Relaxed structures: VSe2

One point defect at a time was put into VSe2: V vacancy; Cu interstitial. The perfect cell has 24 atoms. Its lattice was held, and the atoms relaxed.

A neutral V vacancy in VSe2 (P-3m1), 24-atom cell, spin-polarized, relaxed in PBE+D3(BJ) (VASP):
{"group": "P-3m1", "cell": {"a": 6.587, "c": 11.982}, "sites": [["Se", "2d", "1/3", "2/3", 0.3669], ["Se", "2d", "1/3", "2/3", 0.8686], ["Se", "6i", 0.1636, 0.3272, 0.125], ["Se", "6i", 0.1667, 0.3335, 0.6318], ["V", "1b", 0, 0, 0.5], ["V", "3e", 0, 0.5, 0], ["V", "3f", 0, 0.5, 0.5]]}

A neutral Cu interstitial in VSe2 (P-3m1), 24-atom cell, spin-polarized, relaxed in PBE+D3(BJ) (VASP):
{"group": "P3m1", "cell": {"a": 6.587, "c": 11.982}, "sites": [["Cu", "1c", "2/3", "1/3", 0.25], ["Se", "1a", 0, 0, 0.3675], ["Se", "1a", 0, 0, 0.8697], ["Se", "1b", "1/3", "2/3", 0.1325], ["Se", "1b", "1/3", "2/3", 0.6303], ["Se", "3d", 0.0122, 0.5061, 0.3751], ["Se", "3d", 0.3211, 0.1606, 0.1249], ["Se", "3d", 0.3355, 0.1678, 0.6369], ["Se", "3d", 0.5011, 0.0022, 0.8631], ["V", "1c", "2/3", "1/3", 0.5027], ["V", "1c", "2/3", "1/3", 0.9973], ["V", "3d", 0.1576, 0.3152, 0.5053], ["V", "3d", 0.1757, 0.3514, 0.9947]]}
